Relaxed structures: Ba4ZnCuO6

In Ba4ZnCuO6, every Ba atom was replaced by Ca, Sr or Pb. Each began in the structure of Ba4ZnCuO6, and the atoms and the lattice relaxed within its symmetry.

Ba4ZnCuO6 (C2/m), spin-polarized, relaxed in PBEsol:
{"group": "C2/m", "cell": {"a": 5.598, "b": 13.029, "c": 5.596, "beta": 96.91}, "sites": [["Ba", "4g", 0, 0.3536, 0], ["Ba", "4h", 0, 0.1463, 0.5], ["Cu", "2d", 0, 0.5, 0.5], ["O", "4g", 0, 0.1449, 0], ["O", "4h", 0, 0.3474, 0.5], ["O", "4i", 0.2315, 0.5, 0.2597], ["Zn", "2a", 0, 0, 0]]}

Ca4ZnCuO6 (C2/m), spin-polarized, relaxed in PBEsol:
{"group": "C2/m", "cell": {"a": 4.972, "b": 12.237, "c": 4.97, "beta": 99.28}, "sites": [["Ca", "4g", 0, 0.3491, 0], ["Ca", "4h", 0, 0.1514, 0.5], ["Cu", "2d", 0, 0.5, 0.5], ["O", "4g", 0, 0.1631, 0], ["O", "4h", 0, 0.3381, 0.5], ["O", "4i", 0.2469, 0.5, 0.2541], ["Zn", "2a", 0, 0, 0]]}

Sr4ZnCuO6 (C2/m), spin-polarized, relaxed in PBEsol:
{"group": "C2/m", "cell": {"a": 5.249, "b": 12.674, "c": 5.249, "beta": 97.45}, "sites": [["Cu", "2d", 0, 0.5, 0.5], ["O", "4g", 0, 0.1559, 0], ["O", "4h", 0, 0.3429, 0.5], ["O", "4i", 0.2438, 0.5, 0.2553], ["Sr", "4g", 0, 0.3519, 0], ["Sr", "4h", 0, 0.1484, 0.5], ["Zn", "2a", 0, 0, 0]]}

Pb4ZnCuO6 (C2/m), spin-polarized, unstable to distortion according to a learned potential, relaxed in PBEsol:
{"group": "C2/m", "cell": {"a": 5.296, "b": 13.04, "c": 5.306, "beta": 97.83}, "sites": [["Cu", "2d", 0, 0.5, 0.5], ["O", "4g", 0, 0.1444, 0], ["O", "4h", 0, 0.3437, 0.5], ["O", "4i", 0.2135, 0.5, 0.2427], ["Pb", "4g", 0, 0.3532, 0], ["Pb", "4h", 0, 0.1526, 0.5], ["Zn", "2a", 0, 0, 0]]}

Pb4ZnCuO6 (C2/m), held on the lattice of Ba4ZnCuO6, spin-polarized, relaxed in r2SCAN:
{"group": "C2/m", "cell": {"a": 5.646, "b": 13.165, "c": 5.644, "beta": 96.81}, "sites": [["Cu", "2d", 0, 0.5, 0.5], ["O", "4g", 0, 0.1373, 0], ["O", "4h", 0, 0.3343, 0.5], ["O", "4i", 0.155, 0.5, 0.2275], ["Pb", "4g", 0, 0.3603, 0], ["Pb", "4h", 0, 0.1609, 0.5], ["Zn", "2a", 0, 0, 0]]}

Pb4ZnCuO6 (C2/m), held on the lattice of Ba4ZnCuO6, spin-polarized, relaxed in PBEsol:
{"group": "C2/m", "cell": {"a": 5.598, "b": 13.028, "c": 5.597, "beta": 96.91}, "sites": [["Cu", "2d", 0, 0.5, 0.5], ["O", "4g", 0, 0.1398, 0], ["O", "4h", 0, 0.3365, 0.5], ["O", "4i", 0.1706, 0.5, 0.2328], ["Pb", "4g", 0, 0.3584, 0], ["Pb", "4h", 0, 0.1579, 0.5], ["Zn", "2a", 0, 0, 0]]}
